Relaxed structures: Zn2SnGeAs4

In Zn2SnGeAs4, one Sn atom in 5 was replaced by Si, In or Pb. All runs used one cell of 40 atoms, in which the atoms and the lattice relaxed.

Zn2SnGeAs4 (I-4), relaxed in r2SCAN+rVV10:
{"group": "I-4", "cell": {"a": 5.742, "c": 11.444}, "sites": [["As", "8g", 0.2359, 0.7612, 0.1303], ["Ge", "2c", 0, 0.5, 0.25], ["Sn", "2b", 0, 0, 0.5], ["Zn", "2a", 0, 0, 0], ["Zn", "2d", 0, 0.5, 0.75]]}

Si substituting for Sn in Zn2SnGeAs4 (I-4), 1 in 5, relaxed in r2SCAN:
{"group": "I-4", "cell": {"a": 12.832, "c": 11.41}, "sites": [["As", "8g", 0.0406, 0.6509, 0.6278], ["As", "8g", 0.0471, 0.1462, 0.3819], ["As", "8g", 0.0476, 0.1424, 0.8688], ["As", "8g", 0.0599, 0.6501, 0.1334], ["As", "8g", 0.2455, 0.2541, 0.6328], ["Ge", "2d", 0, 0.5, 0.75], ["Ge", "8g", 0.1001, 0.8027, 0.2542], ["Si", "2b", 0, 0, 0.5], ["Sn", "8g", 0.0979, 0.3003, 0.0008], ["Zn", "2a", 0, 0, 0], ["Zn", "2c", 0, 0.5, 0.25], ["Zn", "8g", 0.0981, 0.8025, 0.7435], ["Zn", "8g", 0.1031, 0.297, 0.4994]]}

Si substituting for Sn in Zn2SnGeAs4 (I-4), 1 in 5, relaxed in PBEsol:
{"group": "I-4", "cell": {"a": 12.782, "c": 11.385}, "sites": [["As", "8g", 0.0399, 0.652, 0.6277], ["As", "8g", 0.0466, 0.1419, 0.8687], ["As", "8g", 0.0479, 0.1466, 0.382], ["As", "8g", 0.0605, 0.649, 0.1335], ["As", "8g", 0.2447, 0.7453, 0.8669], ["Ge", "2d", 0, 0.5, 0.75], ["Ge", "8g", 0.1002, 0.8026, 0.2542], ["Si", "2b", 0, 0, 0.5], ["Sn", "8g", 0.0979, 0.3004, 0.0007], ["Zn", "2a", 0, 0, 0], ["Zn", "2c", 0, 0.5, 0.25], ["Zn", "8g", 0.0981, 0.8026, 0.7431], ["Zn", "8g", 0.1035, 0.2969, 0.4992]]}

Si substituting for Sn in Zn2SnGeAs4 (I-4), 1 in 5, relaxed in HSE06:
{"group": "I-4", "cell": {"a": 12.891, "c": 11.429}, "sites": [["As", "8g", 0.0415, 0.6497, 0.6276], ["As", "8g", 0.046, 0.1457, 0.3819], ["As", "8g", 0.0486, 0.1431, 0.8689], ["As", "8g", 0.0589, 0.6515, 0.1334], ["As", "8g", 0.2459, 0.2529, 0.6326], ["Ge", "2d", 0, 0.5, 0.75], ["Ge", "8g", 0.1001, 0.8029, 0.2543], ["Si", "2b", 0, 0, 0.5], ["Sn", "8g", 0.0981, 0.3002, 0.0008], ["Zn", "2a", 0, 0, 0], ["Zn", "2c", 0, 0.5, 0.25], ["Zn", "8g", 0.0982, 0.8024, 0.7435], ["Zn", "8g", 0.103, 0.2973, 0.4992]]}

In substituting for Sn in Zn2SnGeAs4 (I-4), 1 in 5, relaxed in r2SCAN:
{"group": "I-4", "cell": {"a": 12.883, "c": 11.489}, "sites": [["As", "8g", 0.0427, 0.6524, 0.6309], ["As", "8g", 0.0486, 0.142, 0.8695], ["As", "8g", 0.0516, 0.1576, 0.3692], ["As", "8g", 0.0574, 0.6479, 0.129], ["As", "8g", 0.2404, 0.2509, 0.6296], ["Ge", "2d", 0, 0.5, 0.75], ["Ge", "8g", 0.0981, 0.7994, 0.2502], ["In", "2b", 0, 0, 0.5], ["Sn", "8g", 0.1009, 0.2996, 0.9999], ["Zn", "2a", 0, 0, 0], ["Zn", "2c", 0, 0.5, 0.25], ["Zn", "8g", 0.0985, 0.299, 0.4984], ["Zn", "8g", 0.1018, 0.8014, 0.7506]]}

In substituting for Sn in Zn2SnGeAs4 (I-4), 1 in 5, relaxed in PBEsol:
{"group": "I-4", "cell": {"a": 12.833, "c": 11.461}, "sites": [["As", "8g", 0.0423, 0.6535, 0.631], ["As", "8g", 0.0475, 0.1416, 0.8694], ["As", "8g", 0.0525, 0.1577, 0.3696], ["As", "8g", 0.0578, 0.6469, 0.129], ["As", "8g", 0.2398, 0.2519, 0.6297], ["Ge", "2d", 0, 0.5, 0.75], ["Ge", "8g", 0.0981, 0.7995, 0.2502], ["In", "2b", 0, 0, 0.5], ["Sn", "8g", 0.101, 0.2995, 0.9999], ["Zn", "2a", 0, 0, 0], ["Zn", "2c", 0, 0.5, 0.25], ["Zn", "8g", 0.0984, 0.2991, 0.4984], ["Zn", "8g", 0.1018, 0.8013, 0.7507]]}

In substituting for Sn in Zn2SnGeAs4 (I-4), 1 in 5, relaxed in HSE06:
{"group": "I-4", "cell": {"a": 12.922, "c": 11.554}, "sites": [["As", "8g", 0.0433, 0.6513, 0.631], ["As", "8g", 0.0498, 0.1428, 0.8697], ["As", "8g", 0.0505, 0.1569, 0.3689], ["As", "8g", 0.0569, 0.6488, 0.1287], ["As", "8g", 0.2412, 0.2494, 0.6295], ["Ge", "2d", 0, 0.5, 0.75], ["Ge", "8g", 0.098, 0.7993, 0.2499], ["In", "2b", 0, 0, 0.5], ["Sn", "8g", 0.1009, 0.2999, 0.9999], ["Zn", "2a", 0, 0, 0], ["Zn", "2c", 0, 0.5, 0.25], ["Zn", "8g", 0.0985, 0.2987, 0.4985], ["Zn", "8g", 0.102, 0.8013, 0.7509]]}

Pb substituting for Sn in Zn2SnGeAs4 (I-4), 1 in 5, relaxed in r2SCAN:
{"group": "I-4", "cell": {"a": 12.911, "c": 11.519}, "sites": [["As", "8g", 0.0429, 0.6517, 0.6312], ["As", "8g", 0.0489, 0.1421, 0.8701], ["As", "8g", 0.0531, 0.1618, 0.3654], ["As", "8g", 0.0572, 0.6478, 0.1291], ["As", "8g", 0.2411, 0.2504, 0.6294], ["Ge", "2d", 0, 0.5, 0.75], ["Ge", "8g", 0.0998, 0.7991, 0.2487], ["Pb", "2b", 0, 0, 0.5], ["Sn", "8g", 0.1006, 0.2999, 0.9998], ["Zn", "2a", 0, 0, 0], ["Zn", "2c", 0, 0.5, 0.25], ["Zn", "8g", 0.0987, 0.3006, 0.5003], ["Zn", "8g", 0.1005, 0.7992, 0.7523]]}

Pb substituting for Sn in Zn2SnGeAs4 (I-4), 1 in 5, relaxed in PBEsol:
{"group": "I-4", "cell": {"a": 12.862, "c": 11.528}, "sites": [["As", "8g", 0.0424, 0.6528, 0.6313], ["As", "8g", 0.0477, 0.1417, 0.87], ["As", "8g", 0.0543, 0.1621, 0.3655], ["As", "8g", 0.0578, 0.6467, 0.1292], ["As", "8g", 0.2407, 0.2515, 0.6294], ["Ge", "2d", 0, 0.5, 0.75], ["Ge", "8g", 0.0998, 0.7991, 0.2487], ["Pb", "2b", 0, 0, 0.5], ["Sn", "8g", 0.1006, 0.3, 0.9998], ["Zn", "2a", 0, 0, 0], ["Zn", "2c", 0, 0.5, 0.25], ["Zn", "8g", 0.0987, 0.3005, 0.5004], ["Zn", "8g", 0.1006, 0.7992, 0.7523]]}

Pb substituting for Sn in Zn2SnGeAs4 (I-4), 1 in 5, relaxed in r2SCAN+rVV10:
{"group": "I-4", "cell": {"a": 12.856, "c": 11.472}, "sites": [["As", "8g", 0.0428, 0.6519, 0.6312], ["As", "8g", 0.0487, 0.142, 0.8701], ["As", "8g", 0.0533, 0.1619, 0.3654], ["As", "8g", 0.0574, 0.6476, 0.1291], ["As", "8g", 0.241, 0.2506, 0.6294], ["Ge", "2d", 0, 0.5, 0.75], ["Ge", "8g", 0.0998, 0.7991, 0.2487], ["Pb", "2b", 0, 0, 0.5], ["Sn", "8g", 0.1006, 0.2999, 0.9998], ["Zn", "2a", 0, 0, 0], ["Zn", "2c", 0, 0.5, 0.25], ["Zn", "8g", 0.0986, 0.3006, 0.5004], ["Zn", "8g", 0.1005, 0.7992, 0.7523]]}

Pb substituting for Sn in Zn2SnGeAs4 (I-4), 1 in 5, relaxed in HSE06:
{"group": "I-4", "cell": {"a": 12.967, "c": 11.541}, "sites": [["As", "8g", 0.0435, 0.6505, 0.631], ["As", "8g", 0.0502, 0.1429, 0.8703], ["As", "8g", 0.0518, 0.1607, 0.3659], ["As", "8g", 0.0566, 0.649, 0.1289], ["As", "8g", 0.2421, 0.2493, 0.6294], ["Ge", "2d", 0, 0.5, 0.75], ["Ge", "8g", 0.0998, 0.7991, 0.2487], ["Pb", "2b", 0, 0, 0.5], ["Sn", "8g", 0.1006, 0.3, 0.9998], ["Zn", "2a", 0, 0, 0], ["Zn", "2c", 0, 0.5, 0.25], ["Zn", "8g", 0.0989, 0.3005, 0.5004], ["Zn", "8g", 0.1004, 0.7994, 0.7521]]}
